Computed properties of InAuZrCl6 (P3m1)

This crystal was built from In2ZrF6 (P-3m1) by replacing F by Cl, then replacing 50% of the In by Au in an ordered pattern.

How was it computed?
The geometry is from r2SCAN (our DFT code, 500 eV cutoff) under symmetry constraints. Single-point runs followed with the hybrid HSE06 (VASP). Values from PBEsol (our DFT code) follow a separate relaxation.

Computing times, on virtual CPUs of a shared AMD EPYC server
Method | k-points | One run
r2SCAN (our DFT code) | 4×4×5 | 58 s on 1 CPU
PBEsol (our DFT code) | 4×4×5 | 34 s on 1 CPU
SCAN (VASP) | 4×4×5 | not given
TM (VASP) | 4×4×5 | not given
HSE06 (VASP) | 3×3×3 | not given
DD-r2SCANH (VASP) | 3×3×3 | not given
One run is the wall time to compute the 9-atom cell from scratch, at fixed geometry with those k-points, plus any analysis of its bands, orbitals and charges, which differs between methods. One run of DD-r2SCANH (VASP) leaves out the run for its permittivity.

An atom moved by 2.4 Å as the cell relaxed, so its bonds may not be those that it was built with. A machine-learned potential finds that this structure, once disturbed, distorts and gains at least 64 meV per atom.

Where are the atoms?
The crystal is trigonal (P3m1). Its primitive cell in extended XYZ format, in Å:
9
Lattice="-3.7322 6.4644 0 -3.7322 -6.4644 0 0 0 6.1776" pbc="T T T"
Cl -1.652 0.954 1.282
Cl -5.645 -1.051 4.568
Cl -3.732 4.557 1.282
Cl -3.732 -4.363 4.568
Cl -5.813 0.954 1.282
Cl -1.82 -1.051 4.568
Zr 0 0 5.779
Au -3.732 2.155 0.912
In -3.732 -2.155 0.468

What does the calculation predict?
Property | Method and value
Band gap (eV) | r2SCAN gives 2.03, HSE06 gives 2.97, PBEsol gives 1.70
Formation energy (eV/atom) | r2SCAN gives −1.371, PBEsol gives −1.180
Volume per atom (Å³) | r2SCAN gives 33.12, PBEsol gives 32.96
Harmonic-mean electron mass (m_e) | r2SCAN gives 0.710, PBEsol gives 0.639

In r2SCAN the gap is nearly direct; the valence edge is mainly Cl p and Au d; the conduction edge is mainly Zr d and Au s. The machine-learned potential SevenNet-l3i5 disagrees on the volume per atom, giving 39.20 Å³. The hybrid DD-r2SCANH in the program VASP disagrees on the band gap, giving 4.11 eV.

What is known of its stability?
At 0 K, r2SCAN finds it unstable, with imaginary vibration at the zone centre (down to 45i cm⁻¹).